Relaxed structures: Sc3Mn2IrGe3

In Sc3Mn2IrGe3, a fraction x of the Ge atoms was replaced by Sn. Every composition used one cell of 9 atoms with 3 of these sites, and the atoms and the lattice relaxed.

Sc3Mn2IrGe3 (Amm2), spin-polarized, relaxed in PBEsol (GPAW):
{"group": "Amm2", "cell": {"a": 3.846, "b": 11.278, "c": 6.597}, "sites": [["Ge", "2a", 0, 0, 0.5855], ["Ge", "4e", 0.5, 0.1694, 0.0654], ["Ir", "2b", 0.5, 0, 0.3314], ["Mn", "4e", 0.5, 0.1173, 0.6926], ["Sc", "2a", 0, 0, 0.9974], ["Sc", "4d", 0, 0.2045, 0.3593]]}

Sc3Mn2IrGe3 (Amm2), spin-polarized, relaxed in N12 (VASP):
{"group": "Amm2", "cell": {"a": 3.723, "b": 11.28, "c": 6.647}, "sites": [["Ge", "2a", 0, 0, 0.584], ["Ge", "4e", 0.5, 0.1706, 0.0657], ["Ir", "2b", 0.5, 0, 0.3281], ["Mn", "4e", 0.5, 0.1177, 0.6967], ["Sc", "2a", 0, 0, 0.9909], ["Sc", "4d", 0, 0.2039, 0.3606]]}

Sc3Mn2IrSnGe2 (Amm2), spin-polarized, relaxed in N12 (VASP):
{"group": "Amm2", "cell": {"a": 4.0, "b": 11.354, "c": 6.588}, "sites": [["Ge", "4e", 0.5, 0.1692, 0.0656], ["Ir", "2b", 0.5, 0, 0.3218], ["Mn", "4e", 0.5, 0.1243, 0.6951], ["Sc", "2a", 0, 0, 0.0186], ["Sc", "4d", 0, 0.2151, 0.3509], ["Sn", "2a", 0, 0, 0.5855]]}

Sc3Mn2IrSn2Ge (Pm), spin-polarized, relaxed in PBEsol (GPAW):
{"group": "Pm", "cell": {"a": 6.618, "b": 4.192, "c": 6.659, "beta": 119.15}, "sites": [["Ge", "1b", 0.2362, 0.5, 0.3374], ["Ir", "1b", 0.3381, 0.5, 0.0141], ["Mn", "1b", 0.5433, 0.5, 0.7525], ["Mn", "1b", 0.8147, 0.5, 0.229], ["Sc", "1a", 0.0394, 0, 0.0155], ["Sc", "1a", 0.1414, 0, 0.5641], ["Sc", "1a", 0.5552, 0, 0.4232], ["Sn", "1a", 0.585, 0, 0.9984], ["Sn", "1b", 0.8956, 0.5, 0.6658]]}

Sc3Mn2IrSn2Ge (Pm), spin-polarized, relaxed in N12 (VASP):
{"group": "Pm", "cell": {"a": 6.618, "b": 4.142, "c": 6.634, "beta": 119.37}, "sites": [["Ge", "1b", 0.339, 0.5, 0.2374], ["Ir", "1b", 0.0129, 0.5, 0.3372], ["Mn", "1b", 0.2279, 0.5, 0.8197], ["Mn", "1b", 0.7528, 0.5, 0.546], ["Sc", "1a", 0.0162, 0, 0.0337], ["Sc", "1a", 0.4234, 0, 0.5536], ["Sc", "1a", 0.5648, 0, 0.1422], ["Sn", "1a", 0.9996, 0, 0.5853], ["Sn", "1b", 0.6633, 0.5, 0.8938]]}

Sc3Mn2IrSn3 (Amm2), spin-polarized, relaxed in PBEsol (GPAW):
{"group": "Amm2", "cell": {"a": 4.292, "b": 11.871, "c": 6.685}, "sites": [["Ir", "2b", 0.5, 0, 0.6628], ["Mn", "4e", 0.5, 0.1154, 0.3242], ["Sc", "2a", 0, 0, 0.964], ["Sc", "4d", 0, 0.2113, 0.6454], ["Sn", "2a", 0, 0, 0.4126], ["Sn", "4e", 0.5, 0.1679, 0.9363]]}

Sc3Mn2IrSn3 (Amm2), spin-polarized, relaxed in N12 (VASP):
{"group": "Amm2", "cell": {"a": 4.286, "b": 11.719, "c": 6.682}, "sites": [["Ir", "2b", 0.5, 0, 0.6601], ["Mn", "4e", 0.5, 0.1136, 0.32], ["Sc", "2a", 0, 0, 0.9714], ["Sc", "4d", 0, 0.213, 0.6472], ["Sn", "2a", 0, 0, 0.4148], ["Sn", "4e", 0.5, 0.1688, 0.9351]]}
